Computed properties of BeMn2O3 (Imm2)

BeMn2O3 was modelled from BeZn2O3 (Imm2) by replacing Zn by Mn.

r2SCAN: meta-GGA DFT, gave the structure
HSE06: hybrid DFT, relaxed for itself
PBEsol: plane-wave DFT, relaxed for itself
PET-OMat-S: machine-learned potential, relaxed for itself

Computing times, on virtual CPUs of a shared Intel Xeon server
Method | k-points | One run
r2SCAN | 14×14×14 | 4.1 min on 6 CPUs
PBEsol | 14×14×14 | 4.7 min on 2 CPUs
r2SCAN+rVV10 | 14×14×14 | 3 min on 2 CPUs
HSE06 | 5×5×5 | 83 s on 2 CPUs
PET-OMat-S | n/a | under 1 s on 1 CPU
PBEsol+DMFT (w2dynamics) | 12×12×12 | not given
One run is the wall time to compute the 6-atom cell from scratch, at fixed geometry with those k-points, plus any analysis of its bands, orbitals and charges, which differs between methods. Semilocal runs correct the energies, forces and stresses of HSE06 for a coarse k-mesh, and a single run's time leaves them out. DMFT's k-points and times are for primitive cells, which can have fewer atoms, and one run covers its bands and all the iterations of its loop.

The formation energy's elemental references include antiferromagnetic fcc Mn. The HSE06 k-mesh is coarse, which can put its gap about 0.05 eV off. Bulk BeMn2O3 was computed with parallel spins. At its relaxed geometry under PBEsol, the lower of two antiparallel starts ends about 455 meV per magnetic atom lower, so the moment, gap and stability given are not the ground state's.

The crystal is orthorhombic (Imm2). Its primitive cell in extended XYZ format, in Å:
6
Lattice="-3.0529 0 0 0 0 -4.5109 1.5264 -4.74 -2.2555" pbc="T T T"
Be 0 0 -0.023
O -1.526 0 -3.63
O 0 -1.367 -0.918
O -1.526 -3.373 -3.174
Mn 0 -3.213 -4.527
Mn -1.526 -1.527 -2.272

Mn has 4 O at 2.04 to 2.05 Å; Be has 4 O at 1.63 to 1.77 Å.

Property | r2SCAN | HSE06 | PBEsol | PET-OMat-S
Band gap (eV) | 0.35 | 1.70 | 0.00 | n/a
Formation energy (eV/atom) | −2.090 | −2.059 | −1.601 | n/a
Spin moment per atom (μB) | 1.67 | 1.67 | 1.67 | n/a
Volume per atom (Å³) | 10.88 | 10.95 | 10.70 | 11.38
Bulk modulus (GPa) | n/a | n/a | n/a | 122
Harmonic-mean electron mass (m_e) | 0.267 | 0.342 | n/a | n/a
Harmonic-mean hole mass (m_e) | 0.76 | 1.00 | n/a | n/a

In r2SCAN the valence edge is mainly Mn d and O p; the conduction edge is mainly Mn s and O s. Dynamical mean-field theory (PBEsol+DMFT in w2dynamics; U = 6.8 eV and J = 0.76 eV on Mn d; a static U of 8 eV on O p) describes the paramagnet at 600 K. Such results depend on U and J, and a gap is typically 0.6 eV off. The paramagnet is an insulator, whose gap is set by a wide band with few states. It has a gap of about 3.3 eV and unscreened d moments of up to 4.8 μB.

At 0 K, r2SCAN finds no imaginary vibration at the zone centre.